Relaxed structures: ZnSe

Hydrostatic pressure was applied to ZnSe. The atoms and the lattice relaxed at each pressure.

ZnSe (F-43m), relaxed in AM05 (Quantum ESPRESSO):
{"group": "F-43m", "cell": {"a": 5.637}, "sites": [["Se", "4d", 0.25, 0.25, 0.75], ["Zn", "4a", 0, 0, 0]]}

ZnSe (F-43m), at 0.5 GPa, relaxed in PBEsol (GPAW):
{"group": "F-43m", "cell": {"a": 5.617}, "sites": [["Se", "4d", 0.25, 0.25, 0.75], ["Zn", "4a", 0, 0, 0]]}

ZnSe (F-43m), at 0.5 GPa, relaxed in AM05 (Quantum ESPRESSO):
{"group": "F-43m", "cell": {"a": 5.623}, "sites": [["Se", "4d", 0.25, 0.25, 0.75], ["Zn", "4a", 0, 0, 0]]}

ZnSe (F-43m), at 1 GPa, relaxed in PBEsol (GPAW):
{"group": "F-43m", "cell": {"a": 5.604}, "sites": [["Se", "4d", 0.25, 0.25, 0.75], ["Zn", "4a", 0, 0, 0]]}

ZnSe (F-43m), at 1 GPa, relaxed in AM05 (Quantum ESPRESSO):
{"group": "F-43m", "cell": {"a": 5.609}, "sites": [["Se", "4d", 0.25, 0.25, 0.75], ["Zn", "4a", 0, 0, 0]]}

ZnSe (F-43m), at 1.5 GPa, relaxed in PBEsol (GPAW):
{"group": "F-43m", "cell": {"a": 5.59}, "sites": [["Se", "4d", 0.25, 0.25, 0.75], ["Zn", "4a", 0, 0, 0]]}

ZnSe (F-43m), at 1.5 GPa, relaxed in AM05 (Quantum ESPRESSO):
{"group": "F-43m", "cell": {"a": 5.596}, "sites": [["Se", "4d", 0.25, 0.25, 0.75], ["Zn", "4a", 0, 0, 0]]}

ZnSe (F-43m), at 2 GPa, relaxed in PBEsol (GPAW):
{"group": "F-43m", "cell": {"a": 5.578}, "sites": [["Se", "4d", 0.25, 0.25, 0.75], ["Zn", "4a", 0, 0, 0]]}

ZnSe (F-43m), at 2 GPa, relaxed in AM05 (Quantum ESPRESSO):
{"group": "F-43m", "cell": {"a": 5.583}, "sites": [["Se", "4d", 0.25, 0.25, 0.75], ["Zn", "4a", 0, 0, 0]]}
